Relaxed structures: VSi

In VSi, every V atom was replaced by Fe or Co. Each began in the structure of VSi, and the atoms and the lattice relaxed within its symmetry.

VSi (P213), relaxed in rMS-RPBEl (VASP):
{"group": "P2_13", "cell": {"a": 4.729}, "sites": [["Si", "4a", 0.0972, 0.5972, 0.9028], ["V", "4a", 0.111, 0.111, 0.111]]}

VSi (P213), relaxed in HISS (our DFT code):
{"group": "P2_13", "cell": {"a": 4.662}, "sites": [["Si", "4a", 0.0974, 0.5974, 0.9026], ["V", "4a", 0.1131, 0.1131, 0.1131]]}

FeSi (P213), relaxed in r2SCAN (our DFT code):
{"group": "P2_13", "cell": {"a": 4.403}, "sites": [["Fe", "4a", 0.1133, 0.1133, 0.1133], ["Si", "4a", 0.0911, 0.5911, 0.9089]]}

FeSi (P213), relaxed in rMS-RPBEl (VASP):
{"group": "P2_13", "cell": {"a": 4.418}, "sites": [["Fe", "4a", 0.1121, 0.1121, 0.1121], ["Si", "4a", 0.0914, 0.5914, 0.9086]]}

FeSi (P213), relaxed in HISS (our DFT code):
{"group": "P2_13", "cell": {"a": 4.353}, "sites": [["Fe", "4a", 0.1138, 0.1138, 0.1138], ["Si", "4a", 0.0918, 0.5918, 0.9082]]}

CoSi (P213), relaxed in rMS-RPBEl (VASP):
{"group": "P2_13", "cell": {"a": 4.396}, "sites": [["Co", "4a", 0.1036, 0.1036, 0.1036], ["Si", "4a", 0.0935, 0.5935, 0.9065]]}

CoSi (P213), relaxed in HISS (our DFT code):
{"group": "P2_13", "cell": {"a": 4.328}, "sites": [["Co", "4a", 0.1057, 0.1057, 0.1057], ["Si", "4a", 0.0926, 0.5926, 0.9074]]}

CoSi (P213), held on the lattice of VSi, relaxed in r2SCAN (our DFT code):
{"group": "P2_13", "cell": {"a": 4.711}, "sites": [["Co", "4a", 0.1359, 0.1359, 0.1359], ["Si", "4a", 0.0834, 0.5834, 0.9166]]}

CoSi (P213), held on the lattice of VSi, relaxed in PBEsol (our DFT code):
{"group": "P2_13", "cell": {"a": 4.693}, "sites": [["Co", "4a", 0.1307, 0.1307, 0.1307], ["Si", "4a", 0.0851, 0.5851, 0.9149]]}

CoSi (P213), held on the lattice of VSi, relaxed in rMS-RPBEl (VASP):
{"group": "P2_13", "cell": {"a": 4.73}, "sites": [["Co", "4a", 0.1297, 0.1297, 0.1297], ["Si", "4a", 0.0855, 0.5855, 0.9145]]}

CoSi (P213), held on the lattice of VSi, relaxed in HISS (our DFT code):
{"group": "P2_13", "cell": {"a": 4.662}, "sites": [["Co", "4a", 0.1409, 0.1409, 0.1409], ["Si", "4a", 0.0815, 0.5815, 0.9185]]}

CoSi (P213), held on the lattice of VSi, relaxed in HSE06 (our DFT code):
{"group": "P2_13", "cell": {"a": 4.687}, "sites": [["Co", "4a", 0.1397, 0.1397, 0.1397], ["Si", "4a", 0.082, 0.582, 0.918]]}
